Al2InGaTe4 (I222)

Al2InGaTe4 was derived from In3GaTe4 (I-42m; itself made from InTe by substitution) by replacing 66.7% of the In by Al in an ordered pattern.

PBEsol: plane-wave DFT (VASP), gave the structure
PET-MAD-S 1.6: machine-learned potential, relaxed for itself

Computing times, on virtual CPUs of a shared server
Method | k-points | One run
PBEsol (VASP) | 5×5×5 | 4.2 min on 1 CPU
HSE03 (VASP) | 3×3×3 | 11 min on 4 CPUs
PET-MAD-S 1.6 | n/a | under 1 s on 1 CPU
One run is the wall time to compute the 8-atom cell from scratch, at fixed geometry with those k-points, plus any analysis of its bands, orbitals and charges, which differs between methods.

A machine-learned potential finds that this structure, once disturbed, distorts and gains at least 49 meV per atom.

The crystal is orthorhombic (I222). Its primitive cell in JSON:
{"lattice_angstrom": [[-4.0708, 4.0765, 3.3036], [4.0708, -4.0765, 3.3036], [4.0708, 4.0765, -3.3036]], "species": ["Ga", "Al", "Al", "In", "Te", "Te", "Te", "Te"], "fractional": [[0.0, 0.0, 0.0], [0.5, 0.0, 0.5], [0.5, 0.5, 0.0], [0.0, 0.5, 0.5], [0.4308, 0.4309, 0.3602], [0.9293, 0.5691, 0.9999], [0.5692, 0.9294, 0.0001], [0.0707, 0.0706, 0.6398]]}

Ga has 4 Te at 2.66 Å.

Formation energy (eV/atom): PBEsol gives −0.199, PET-MAD-S 1.6 gives −0.275
Volume per atom (Å³): PBEsol gives 27.41, PET-MAD-S 1.6 gives 29.56

It has no band gap in PBEsol.

At 0 K, PBEsol finds it unstable, with imaginary vibration at the zone centre (down to 79i cm⁻¹).